Relaxed structures: V3AlC2

One point defect at a time was put into V3AlC2: V-on-Al antisite; Al-on-V antisite (3-fold site); H interstitial. The perfect cell has 48 atoms. Its lattice was held, and the atoms relaxed.

V3AlC2 (P63/mmc), relaxed in r2SCAN:
{"group": "P6_3/mmc", "cell": {"a": 2.903, "c": 17.87}, "sites": [["Al", "2b", 0, 0, 0.25], ["C", "4f", "1/3", "2/3", 0.5691], ["V", "2a", 0, 0, 0], ["V", "4f", "1/3", "2/3", 0.1293]]}

A neutral V-on-Al antisite in V3AlC2 (P63/mmc), 48-atom cell, relaxed in r2SCAN:
{"group": "P-6m2", "cell": {"a": 5.807, "c": 17.87}, "sites": [["Al", "1b", 0, 0, 0.5], ["Al", "3j", 0.0059, 0.5029, 0], ["Al", "3k", 0.5001, 0.0002, 0.5], ["C", "2h", "1/3", "2/3", 0.1818], ["C", "2i", "2/3", "1/3", 0.3195], ["C", "6n", 0.1666, 0.3332, 0.3191], ["C", "6n", 0.3341, 0.1671, 0.1807], ["V", "1a", 0, 0, 0], ["V", "2g", 0, 0, 0.2498], ["V", "2h", "1/3", "2/3", 0.379], ["V", "2i", "2/3", "1/3", 0.1208], ["V", "6n", 0.1665, 0.333, 0.121], ["V", "6n", 0.3332, 0.1666, 0.3789], ["V", "6n", 0.5001, 0.0002, 0.2501]]}

A neutral V-on-Al antisite in V3AlC2 (P63/mmc), 48-atom cell, relaxed in PBEsol:
{"group": "P-6m2", "cell": {"a": 5.776, "c": 17.776}, "sites": [["Al", "1b", 0, 0, 0.5], ["Al", "3j", 0.0047, 0.5023, 0], ["Al", "3k", 0.5001, 0.0001, 0.5], ["C", "2h", "1/3", "2/3", 0.1817], ["C", "2i", "2/3", "1/3", 0.319], ["C", "6n", 0.1666, 0.3332, 0.3188], ["C", "6n", 0.334, 0.167, 0.1809], ["V", "1a", 0, 0, 0], ["V", "2g", 0, 0, 0.2497], ["V", "2h", "1/3", "2/3", 0.3789], ["V", "2i", "2/3", "1/3", 0.121], ["V", "6n", 0.1664, 0.3329, 0.1209], ["V", "6n", 0.3332, 0.1666, 0.3788], ["V", "6n", 0.5001, 0.0002, 0.25]]}

A neutral Al-on-V antisite (3-fold site) in V3AlC2 (P63/mmc), 48-atom cell, relaxed in r2SCAN:
{"group": "P3m1", "cell": {"a": 5.807, "c": 17.87}, "sites": [["Al", "1a", 0, 0, 0.1314], ["Al", "1b", "1/3", "2/3", 0.2489], ["Al", "1b", "1/3", "2/3", 0.7501], ["Al", "3d", 0.3337, 0.1668, 0.7499], ["Al", "3d", 0.3351, 0.1676, 0.2525], ["C", "1a", 0, 0, 0.5693], ["C", "1a", 0, 0, 0.9306], ["C", "1c", "2/3", "1/3", 0.0693], ["C", "1c", "2/3", "1/3", 0.4311], ["C", "3d", 0.0002, 0.5001, 0.5695], ["C", "3d", 0.1666, 0.3331, 0.4315], ["C", "3d", 0.1687, 0.3374, 0.0672], ["C", "3d", 0.5003, 0.0006, 0.9297], ["V", "1a", 0, 0, 0.3708], ["V", "1b", "1/3", "2/3", 0.5006], ["V", "1b", "1/3", "2/3", 0.9981], ["V", "1c", "2/3", "1/3", 0.6294], ["V", "1c", "2/3", "1/3", 0.8718], ["V", "3d", 0.0015, 0.5007, 0.3715], ["V", "3d", 0.0043, 0.5022, 0.1275], ["V", "3d", 0.1665, 0.3331, 0.6295], ["V", "3d", 0.167, 0.334, 0.8708], ["V", "3d", 0.3332, 0.1666, 0.5002], ["V", "3d", 0.334, 0.167, 0.9996]]}

A neutral Al-on-V antisite (3-fold site) in V3AlC2 (P63/mmc), 48-atom cell, relaxed in PBEsol:
{"group": "P3m1", "cell": {"a": 5.776, "c": 17.776}, "sites": [["Al", "1a", 0, 0, 0.1317], ["Al", "1b", "1/3", "2/3", 0.2489], ["Al", "1b", "1/3", "2/3", 0.7501], ["Al", "3d", 0.3336, 0.1668, 0.75], ["Al", "3d", 0.3358, 0.1679, 0.2526], ["C", "1a", 0, 0, 0.5691], ["C", "1a", 0, 0, 0.9307], ["C", "1c", "2/3", "1/3", 0.0689], ["C", "1c", "2/3", "1/3", 0.4315], ["C", "3d", 0.0002, 0.5001, 0.5693], ["C", "3d", 0.1666, 0.3331, 0.4319], ["C", "3d", 0.1687, 0.3374, 0.0668], ["C", "3d", 0.5002, 0.0004, 0.9299], ["V", "1a", 0, 0, 0.371], ["V", "1b", "1/3", "2/3", 0.5007], ["V", "1b", "1/3", "2/3", 0.9981], ["V", "1c", "2/3", "1/3", 0.6295], ["V", "1c", "2/3", "1/3", 0.8718], ["V", "3d", 0.0014, 0.5007, 0.3717], ["V", "3d", 0.004, 0.502, 0.1273], ["V", "3d", 0.1665, 0.3331, 0.6295], ["V", "3d", 0.1669, 0.3339, 0.8707], ["V", "3d", 0.3333, 0.1667, 0.5004], ["V", "3d", 0.3341, 0.167, 0.9993]]}

A neutral H interstitial in V3AlC2 (P63/mmc), 48-atom cell, relaxed in r2SCAN:
{"group": "P3m1", "cell": {"a": 5.807, "c": 17.87}, "sites": [["Al", "1b", "1/3", "2/3", 0.2498], ["Al", "1b", "1/3", "2/3", 0.75], ["Al", "3d", 0.3334, 0.1667, 0.2499], ["Al", "3d", 0.3439, 0.1719, 0.7519], ["C", "1a", 0, 0, 0.5654], ["C", "1a", 0, 0, 0.9312], ["C", "1c", "2/3", "1/3", 0.0693], ["C", "1c", "2/3", "1/3", 0.43], ["C", "3d", 0.0008, 0.5004, 0.9314], ["C", "3d", 0.1666, 0.3332, 0.0693], ["C", "3d", 0.1668, 0.3336, 0.4305], ["C", "3d", 0.5002, 0.0004, 0.569], ["H", "1a", 0, 0, 0.687], ["V", "1a", 0, 0, 0.1295], ["V", "1a", 0, 0, 0.3703], ["V", "1b", "1/3", "2/3", 0.0002], ["V", "1b", "1/3", "2/3", 0.5002], ["V", "1c", "2/3", "1/3", 0.6291], ["V", "1c", "2/3", "1/3", 0.8721], ["V", "3d", 0.0004, 0.5002, 0.3703], ["V", "3d", 0.165, 0.33, 0.6297], ["V", "3d", 0.1664, 0.3328, 0.8707], ["V", "3d", 0.3328, 0.1664, 0.0004], ["V", "3d", 0.334, 0.167, 0.4992], ["V", "3d", 0.5, 0, 0.1294]]}

A neutral H interstitial in V3AlC2 (P63/mmc), 48-atom cell, relaxed in PBEsol:
{"group": "P3m1", "cell": {"a": 5.776, "c": 17.776}, "sites": [["Al", "1b", "1/3", "2/3", 0.2498], ["Al", "1b", "1/3", "2/3", 0.75], ["Al", "3d", 0.3334, 0.1667, 0.2499], ["Al", "3d", 0.3433, 0.1716, 0.752], ["C", "1a", 0, 0, 0.5654], ["C", "1a", 0, 0, 0.9315], ["C", "1c", "2/3", "1/3", 0.069], ["C", "1c", "2/3", "1/3", 0.4304], ["C", "3d", 0.0008, 0.5004, 0.9317], ["C", "3d", 0.1666, 0.3332, 0.0691], ["C", "3d", 0.1668, 0.3336, 0.4308], ["C", "3d", 0.5003, 0.0006, 0.5687], ["H", "1a", 0, 0, 0.6858], ["V", "1a", 0, 0, 0.1295], ["V", "1a", 0, 0, 0.3703], ["V", "1b", "1/3", "2/3", 0.0003], ["V", "1b", "1/3", "2/3", 0.5002], ["V", "1c", "2/3", "1/3", 0.6291], ["V", "1c", "2/3", "1/3", 0.8721], ["V", "3d", 0.0004, 0.5002, 0.3704], ["V", "3d", 0.1651, 0.3302, 0.6295], ["V", "3d", 0.1665, 0.3329, 0.8708], ["V", "3d", 0.3329, 0.1664, 0.0004], ["V", "3d", 0.3342, 0.1671, 0.4992], ["V", "3d", 0.5, 0, 0.1294]]}
